Relaxed structures: FePt2Ni

In FePt2Ni, one Fe atom in 8 was replaced by Ge, Cd or In. All runs used one cell of 32 atoms, in which the atoms and the lattice relaxed.

Ge substituting for Fe in FePt2Ni (P4/mmm), 1 in 8, spin-polarized, relaxed in r2SCAN:
{"group": "I4/mmm", "cell": {"a": 7.726, "c": 14.55}, "sites": [["Fe", "2b", 0, 0, 0.5], ["Fe", "4c", 0, 0.5, 0], ["Fe", "4d", 0, 0.5, 0.25], ["Fe", "4e", 0, 0, 0.2498], ["Ge", "2a", 0, 0, 0], ["Ni", "8f", 0.25, 0.25, 0.25], ["Ni", "8h", 0.243, 0.243, 0.5], ["Pt", "16n", 0, 0.2497, 0.3739], ["Pt", "16n", 0, 0.2512, 0.1243]]}

Ge substituting for Fe in FePt2Ni (P4/mmm), 1 in 8, spin-polarized, relaxed in PBEsol:
{"group": "I4/mmm", "cell": {"a": 7.652, "c": 14.492}, "sites": [["Fe", "2b", 0, 0, 0.5], ["Fe", "4c", 0, 0.5, 0], ["Fe", "4d", 0, 0.5, 0.25], ["Fe", "4e", 0, 0, 0.2496], ["Ge", "2a", 0, 0, 0], ["Ni", "8f", 0.25, 0.25, 0.25], ["Ni", "8h", 0.2429, 0.2429, 0.5], ["Pt", "16n", 0, 0.2496, 0.374], ["Pt", "16n", 0, 0.2516, 0.1247]]}

Cd substituting for Fe in FePt2Ni (P4/mmm), 1 in 8, spin-polarized, relaxed in r2SCAN:
{"group": "I4/mmm", "cell": {"a": 7.739, "c": 14.659}, "sites": [["Cd", "2a", 0, 0, 0], ["Fe", "2b", 0, 0, 0.5], ["Fe", "4c", 0, 0.5, 0], ["Fe", "4d", 0, 0.5, 0.25], ["Fe", "4e", 0, 0, 0.2491], ["Ni", "8f", 0.25, 0.25, 0.25], ["Ni", "8h", 0.244, 0.244, 0.5], ["Pt", "16n", 0, 0.2486, 0.3749], ["Pt", "16n", 0, 0.2556, 0.1292]]}

Cd substituting for Fe in FePt2Ni (P4/mmm), 1 in 8, spin-polarized, relaxed in PBEsol:
{"group": "I4/mmm", "cell": {"a": 7.643, "c": 14.665}, "sites": [["Cd", "2a", 0, 0, 0], ["Fe", "2b", 0, 0, 0.5], ["Fe", "4c", 0, 0.5, 0], ["Fe", "4d", 0, 0.5, 0.25], ["Fe", "4e", 0, 0, 0.2491], ["Ni", "8f", 0.25, 0.25, 0.25], ["Ni", "8h", 0.2433, 0.2433, 0.5], ["Pt", "16n", 0, 0.2485, 0.3749], ["Pt", "16n", 0, 0.2555, 0.1292]]}

Cd substituting for Fe in FePt2Ni (P4/mmm), 1 in 8, spin-polarized, relaxed in HSE06:
{"group": "I4/mmm", "cell": {"a": 7.807, "c": 14.656}, "sites": [["Cd", "2a", 0, 0, 0], ["Fe", "2b", 0, 0, 0.5], ["Fe", "4c", 0, 0.5, 0], ["Fe", "4d", 0, 0.5, 0.25], ["Fe", "4e", 0, 0, 0.2497], ["Ni", "8f", 0.25, 0.25, 0.25], ["Ni", "8h", 0.2473, 0.2473, 0.5], ["Pt", "16n", 0, 0.2487, 0.3759], ["Pt", "16n", 0, 0.2555, 0.1293]]}

In substituting for Fe in FePt2Ni (P4/mmm), 1 in 8, spin-polarized, relaxed in r2SCAN:
{"group": "I4/mmm", "cell": {"a": 7.745, "c": 14.654}, "sites": [["Fe", "2b", 0, 0, 0.5], ["Fe", "4c", 0, 0.5, 0], ["Fe", "4d", 0, 0.5, 0.25], ["Fe", "4e", 0, 0, 0.2495], ["In", "2a", 0, 0, 0], ["Ni", "8f", 0.25, 0.25, 0.25], ["Ni", "8h", 0.2431, 0.2431, 0.5], ["Pt", "16n", 0, 0.2487, 0.3746], ["Pt", "16n", 0, 0.2554, 0.1287]]}

In substituting for Fe in FePt2Ni (P4/mmm), 1 in 8, spin-polarized, relaxed in PBEsol:
{"group": "I4/mmm", "cell": {"a": 7.655, "c": 14.648}, "sites": [["Fe", "2b", 0, 0, 0.5], ["Fe", "4c", 0, 0.5, 0], ["Fe", "4d", 0, 0.5, 0.25], ["Fe", "4e", 0, 0, 0.2493], ["In", "2a", 0, 0, 0], ["Ni", "8f", 0.25, 0.25, 0.25], ["Ni", "8h", 0.2425, 0.2425, 0.5], ["Pt", "16n", 0, 0.2486, 0.3746], ["Pt", "16n", 0, 0.2555, 0.1288]]}

In substituting for Fe in FePt2Ni (P4/mmm), 1 in 8, spin-polarized, relaxed in HSE06:
{"group": "I4/mmm", "cell": {"a": 7.81, "c": 14.656}, "sites": [["Fe", "2b", 0, 0, 0.5], ["Fe", "4c", 0, 0.5, 0], ["Fe", "4d", 0, 0.5, 0.25], ["Fe", "4e", 0, 0, 0.2503], ["In", "2a", 0, 0, 0], ["Ni", "8f", 0.25, 0.25, 0.25], ["Ni", "8h", 0.2458, 0.2458, 0.5], ["Pt", "16n", 0, 0.249, 0.3757], ["Pt", "16n", 0, 0.255, 0.1287]]}
